Relaxed structures: CaHCl

One point defect at a time was put into CaHCl: H vacancy; Cl vacancy; Ca vacancy. The perfect cell has 48 atoms. Its lattice was held, and the atoms relaxed.

CaHCl (P4/nmm), relaxed in r2SCAN+D4:
{"group": "P4/nmm", "origin": 2, "cell": {"a": 3.797, "c": 6.859}, "sites": [["Ca", "2c", 0.25, 0.25, 0.8079], ["Cl", "2c", 0.25, 0.25, 0.3477], ["H", "2a", 0.25, 0.75, 0]]}

A neutral H vacancy in CaHCl (P4/nmm), 48-atom cell, spin-polarized, relaxed in r2SCAN:
{"group": "I-42m", "cell": {"a": 10.771, "c": 13.809}, "sites": [["Ca", "8i", 0.1249, 0.1249, 0.4041], ["Ca", "8i", 0.1266, 0.1266, 0.9018], ["Ca", "16j", 0.1248, 0.3745, 0.0954], ["Cl", "8i", 0.1244, 0.1244, 0.1734], ["Cl", "8i", 0.1254, 0.1254, 0.6735], ["Cl", "16j", 0.1241, 0.3748, 0.3264], ["H", "2b", 0, 0, 0.5], ["H", "4c", 0, 0.5, 0], ["H", "8f", 0, 0.2482, 0], ["H", "8g", 0, 0.2499, 0.5], ["H", "8i", 0.2497, 0.2497, 0.4997]]}

A neutral H vacancy in CaHCl (P4/nmm), 48-atom cell, spin-polarized, relaxed in PBEsol:
{"group": "I-42m", "cell": {"a": 10.676, "c": 13.507}, "sites": [["Ca", "8i", 0.1249, 0.1249, 0.4031], ["Ca", "8i", 0.1267, 0.1267, 0.9007], ["Ca", "16j", 0.1248, 0.3745, 0.0965], ["Cl", "8i", 0.1242, 0.1242, 0.1738], ["Cl", "8i", 0.1254, 0.1254, 0.6739], ["Cl", "16j", 0.124, 0.3747, 0.3258], ["H", "2b", 0, 0, 0.5], ["H", "4c", 0, 0.5, 0], ["H", "8f", 0, 0.2482, 0], ["H", "8g", 0, 0.25, 0.5], ["H", "8i", 0.2498, 0.2498, 0.4997]]}

A neutral H vacancy in CaHCl (P4/nmm), 48-atom cell, spin-polarized, relaxed in r2SCAN+D4:
{"group": "I-42m", "cell": {"a": 10.741, "c": 13.718}, "sites": [["Ca", "8i", 0.1249, 0.1249, 0.4038], ["Ca", "8i", 0.1265, 0.1265, 0.9016], ["Ca", "16j", 0.1248, 0.3745, 0.0957], ["Cl", "8i", 0.1243, 0.1243, 0.1737], ["Cl", "8i", 0.1254, 0.1254, 0.6738], ["Cl", "16j", 0.1241, 0.3747, 0.326], ["H", "2b", 0, 0, 0.5], ["H", "4c", 0, 0.5, 0], ["H", "8f", 0, 0.2482, 0], ["H", "8g", 0, 0.2499, 0.5], ["H", "8i", 0.2497, 0.2497, 0.4997]]}

A neutral Cl vacancy in CaHCl (P4/nmm), 48-atom cell, spin-polarized, relaxed in r2SCAN:
{"group": "I4mm", "cell": {"a": 10.771, "c": 13.809}, "sites": [["Ca", "2a", 0, 0, 0.217], ["Ca", "2a", 0, 0, 0.7122], ["Ca", "4b", 0, 0.5, 0.2224], ["Ca", "8c", 0.2497, 0.2497, 0.2214], ["Ca", "8d", 0, 0.2499, 0.0289], ["Ca", "8d", 0, 0.251, 0.5291], ["Cl", "2a", 0, 0, 0.9531], ["Cl", "4b", 0, 0.5, 0.4502], ["Cl", "8c", 0.2492, 0.2492, 0.9518], ["Cl", "8d", 0, 0.2438, 0.3025], ["Cl", "8d", 0, 0.2491, 0.7975], ["H", "8c", 0.1255, 0.1255, 0.125], ["H", "8c", 0.1259, 0.1259, 0.622], ["H", "16e", 0.1236, 0.3745, 0.1261]]}

A neutral Cl vacancy in CaHCl (P4/nmm), 48-atom cell, spin-polarized, relaxed in PBEsol:
{"group": "I4mm", "cell": {"a": 10.676, "c": 13.507}, "sites": [["Ca", "2a", 0, 0, 0.2186], ["Ca", "2a", 0, 0, 0.7143], ["Ca", "4b", 0, 0.5, 0.2235], ["Ca", "8c", 0.2497, 0.2497, 0.2223], ["Ca", "8d", 0, 0.2497, 0.0277], ["Ca", "8d", 0, 0.2514, 0.5284], ["Cl", "2a", 0, 0, 0.9519], ["Cl", "4b", 0, 0.5, 0.4497], ["Cl", "8c", 0.2494, 0.2494, 0.9513], ["Cl", "8d", 0, 0.2439, 0.3028], ["Cl", "8d", 0, 0.2493, 0.7981], ["H", "8c", 0.1254, 0.1254, 0.1249], ["H", "8c", 0.1257, 0.1257, 0.622], ["H", "16e", 0.1236, 0.3745, 0.126]]}

A neutral Cl vacancy in CaHCl (P4/nmm), 48-atom cell, spin-polarized, relaxed in r2SCAN+D4:
{"group": "I4mm", "cell": {"a": 10.741, "c": 13.718}, "sites": [["Ca", "2a", 0, 0, 0.2173], ["Ca", "2a", 0, 0, 0.7128], ["Ca", "4b", 0, 0.5, 0.2227], ["Ca", "8c", 0.2497, 0.2497, 0.2217], ["Ca", "8d", 0, 0.2499, 0.0285], ["Ca", "8d", 0, 0.2508, 0.5288], ["Cl", "2a", 0, 0, 0.9525], ["Cl", "4b", 0, 0.5, 0.4499], ["Cl", "8c", 0.2492, 0.2492, 0.9514], ["Cl", "8d", 0, 0.2436, 0.3029], ["Cl", "8d", 0, 0.2492, 0.7979], ["H", "8c", 0.1255, 0.1255, 0.1249], ["H", "8c", 0.1259, 0.1259, 0.622], ["H", "16e", 0.1237, 0.3745, 0.1261]]}

A neutral Ca vacancy in CaHCl (P4/nmm), 48-atom cell, spin-polarized, relaxed in r2SCAN:
{"group": "I4mm", "cell": {"a": 10.771, "c": 13.809}, "sites": [["Ca", "2a", 0, 0, 0.7192], ["Ca", "4b", 0, 0.5, 0.2252], ["Ca", "8c", 0.2446, 0.2446, 0.2295], ["Ca", "8d", 0, 0.2478, 0.5269], ["Ca", "8d", 0, 0.2515, 0.0227], ["Cl", "2a", 0, 0, 0.4583], ["Cl", "2a", 0, 0, 0.9503], ["Cl", "4b", 0, 0.5, 0.4544], ["Cl", "8c", 0.2496, 0.2496, 0.4488], ["Cl", "8d", 0, 0.2497, 0.7997], ["Cl", "8d", 0, 0.2584, 0.3011], ["H", "8c", 0.1286, 0.1286, 0.627], ["H", "8c", 0.1331, 0.1331, 0.1178], ["H", "16e", 0.1246, 0.3714, 0.1247]]}

A neutral Ca vacancy in CaHCl (P4/nmm), 48-atom cell, spin-polarized, relaxed in PBEsol:
{"group": "I4mm", "cell": {"a": 10.676, "c": 13.507}, "sites": [["Ca", "2a", 0, 0, 0.7193], ["Ca", "4b", 0, 0.5, 0.2272], ["Ca", "8c", 0.2453, 0.2453, 0.2302], ["Ca", "8d", 0, 0.2482, 0.5252], ["Ca", "8d", 0, 0.2507, 0.0231], ["Cl", "2a", 0, 0, 0.4583], ["Cl", "2a", 0, 0, 0.9508], ["Cl", "4b", 0, 0.5, 0.4534], ["Cl", "8c", 0.2495, 0.2495, 0.4483], ["Cl", "8d", 0, 0.2492, 0.8002], ["Cl", "8d", 0, 0.2573, 0.301], ["H", "8c", 0.1291, 0.1291, 0.6267], ["H", "8c", 0.1356, 0.1356, 0.1176], ["H", "16e", 0.1245, 0.3724, 0.1249]]}

A neutral Ca vacancy in CaHCl (P4/nmm), 48-atom cell, spin-polarized, relaxed in r2SCAN+D4:
{"group": "I4mm", "cell": {"a": 10.741, "c": 13.718}, "sites": [["Ca", "2a", 0, 0, 0.7194], ["Ca", "4b", 0, 0.5, 0.2249], ["Ca", "8c", 0.2447, 0.2447, 0.2294], ["Ca", "8d", 0, 0.2478, 0.5269], ["Ca", "8d", 0, 0.2517, 0.0223], ["Cl", "2a", 0, 0, 0.4579], ["Cl", "2a", 0, 0, 0.9493], ["Cl", "4b", 0, 0.5, 0.4541], ["Cl", "8c", 0.2499, 0.2499, 0.4489], ["Cl", "8d", 0, 0.25, 0.7997], ["Cl", "8d", 0, 0.2576, 0.3014], ["H", "8c", 0.1285, 0.1285, 0.627], ["H", "8c", 0.1309, 0.1309, 0.1186], ["H", "16e", 0.1246, 0.371, 0.1246]]}
